Relaxed structures: Nb4AsP3

Biaxial strain was applied to Nb4AsP3 in the (010) plane. Positive strain is tensile. Indices refer to the conventional cell of the ordered crystal (C2). On the tetragonal axes of the simpler crystal in which P and As aren't told apart, (010) is of the type {001}. The atoms and the rest of the lattice relaxed, so that the only stress is the imposed one.

Nb4AsP3 (C2), -2% biaxial strain in the (010) plane, relaxed in PBEsol (VASP):
{"group": "C2", "cell": {"a": 4.643, "b": 11.596, "c": 4.643, "beta": 90.45}, "sites": [["As", "2a", 0, 0.9149, 0], ["Nb", "2a", 0, 0.5028, 0], ["Nb", "2b", 0, 0.0033, 0.5], ["Nb", "4c", 0.245, 0.2486, 0.255], ["P", "2b", 0, 0.4177, 0.5], ["P", "4c", 0.248, 0.6668, 0.2479]]}

Nb4AsP3 (C2), -1% biaxial strain in the (010) plane, relaxed in PBEsol (VASP):
{"group": "C2", "cell": {"a": 4.69, "b": 11.471, "c": 4.69, "beta": 90.45}, "sites": [["As", "2a", 0, 0.9156, 0], ["Nb", "2a", 0, 0.5023, 0], ["Nb", "2b", 0, 0.0026, 0.5], ["Nb", "4c", 0.2448, 0.2481, 0.2551], ["P", "2b", 0, 0.4182, 0.5], ["P", "4c", 0.248, 0.6673, 0.2479]]}

Nb4AsP3 (C2), +1% biaxial strain in the (010) plane, relaxed in PBEsol (VASP):
{"group": "C2", "cell": {"a": 4.785, "b": 11.255, "c": 4.785, "beta": 90.45}, "sites": [["As", "2a", 0, 0.9169, 0], ["Nb", "2a", 0, 0.5013, 0], ["Nb", "2b", 0, 0.0015, 0.5], ["Nb", "4c", 0.2444, 0.2472, 0.2554], ["P", "2b", 0, 0.419, 0.5], ["P", "4c", 0.248, 0.6682, 0.248]]}

Nb4AsP3 (C2), +2% biaxial strain in the (010) plane, relaxed in PBEsol (VASP):
{"group": "C2", "cell": {"a": 4.832, "b": 11.16, "c": 4.832, "beta": 90.45}, "sites": [["As", "2a", 0, 0.9174, 0], ["Nb", "2a", 0, 0.5009, 0], ["Nb", "2b", 0, 0.001, 0.5], ["Nb", "4c", 0.2442, 0.2469, 0.2554], ["P", "2b", 0, 0.4193, 0.5], ["P", "4c", 0.2479, 0.6685, 0.248]]}

Nb4AsP3 (C2), +2% biaxial strain in the (010) plane, other dimensions held, relaxed in PBEsol (VASP):
{"group": "C2", "cell": {"a": 4.832, "b": 11.358, "c": 4.832, "beta": 90.45}, "sites": [["As", "2a", 0, 0.9169, 0], ["Nb", "2a", 0, 0.5015, 0], ["Nb", "2b", 0, 0.0016, 0.5], ["Nb", "4c", 0.2443, 0.2473, 0.2555], ["P", "2b", 0, 0.4189, 0.5], ["P", "4c", 0.2481, 0.668, 0.2481]]}
